Relaxed structures: TiHfCN

One point defect at a time was put into TiHfCN: C vacancy; Hf vacancy. The perfect cell has 64 atoms. Its lattice was held, and the atoms relaxed.

A neutral C vacancy in TiHfCN (R3m), 64-atom cell, relaxed in PBE:
{"group": "R3m", "cell": {"a": 12.625, "c": 15.408}, "sites": [["C", "9b", 0.0002, 0.5001, 0.2457], ["C", "9b", 0.0832, 0.1663, 0.9122], ["C", "9b", 0.1662, 0.0831, 0.5795], ["C", "18c", 0.0847, 0.418, 0.9125], ["Hf", "3a", 0, 0, 0.0012], ["Hf", "9b", 0.0006, 0.5003, 0.9989], ["Hf", "9b", 0.0833, 0.1666, 0.6667], ["Hf", "9b", 0.1717, 0.0858, 0.3372], ["Hf", "18c", 0.084, 0.416, 0.665], ["N", "3a", 0, 0, 0.7534], ["N", "9b", 0.0833, 0.1666, 0.4197], ["N", "9b", 0.1655, 0.0827, 0.0879], ["N", "9b", 0.1669, 0.3338, 0.0864], ["N", "18c", 0.0838, 0.4169, 0.4197], ["Ti", "3a", 0, 0, 0.5019], ["Ti", "9b", 0.0896, 0.1792, 0.1632], ["Ti", "9b", 0.1655, 0.0828, 0.835], ["Ti", "9b", 0.1679, 0.3359, 0.8354], ["Ti", "18c", 0.0023, 0.251, 0.5019]]}

A neutral Hf vacancy in TiHfCN (R3m), 64-atom cell, relaxed in PBE:
{"group": "R3m", "cell": {"a": 12.625, "c": 15.408}, "sites": [["C", "3a", 0, 0, 0.7458], ["C", "9b", 0.0845, 0.169, 0.4093], ["C", "9b", 0.1667, 0.0834, 0.079], ["C", "9b", 0.1675, 0.3349, 0.0789], ["C", "18c", 0.0826, 0.4156, 0.413], ["Hf", "9b", 0.0002, 0.5001, 0.4994], ["Hf", "9b", 0.0842, 0.1684, 0.1664], ["Hf", "9b", 0.1679, 0.0839, 0.8325], ["Hf", "18c", 0.0896, 0.4229, 0.1666], ["N", "3a", 0, 0, 0.2533], ["N", "9b", 0.0014, 0.5007, 0.2531], ["N", "9b", 0.0833, 0.1667, 0.9197], ["N", "9b", 0.173, 0.0865, 0.5912], ["N", "18c", 0, 0.2509, 0.2523], ["Ti", "3a", 0, 0, 0.0015], ["Ti", "9b", 0.0807, 0.1615, 0.6648], ["Ti", "9b", 0.1611, 0.0806, 0.3376], ["Ti", "9b", 0.1668, 0.3336, 0.3348], ["Ti", "18c", 0.0003, 0.2527, 0.0015]]}
